Relaxed structures: SrAl2ZrO6

In SrAl2ZrO6, every Zr atom was replaced by Ti, Sn or Pb. Each began in the structure of SrAl2ZrO6, and the atoms and the lattice relaxed within its symmetry.

SrAl2TiO6 (R32), held on the lattice of SrAl2ZrO6, relaxed in PBEsol (VASP):
{"group": "R32", "cell": {"a": 5.261, "c": 12.748}, "sites": [["Al", "6c", 0, 0, 0.2557], ["O", "9d", 0, 0.4434, 0], ["O", "9e", 0, 0.6353, 0.5], ["Sr", "3a", 0, 0, 0], ["Ti", "3b", 0, 0, 0.5]]}
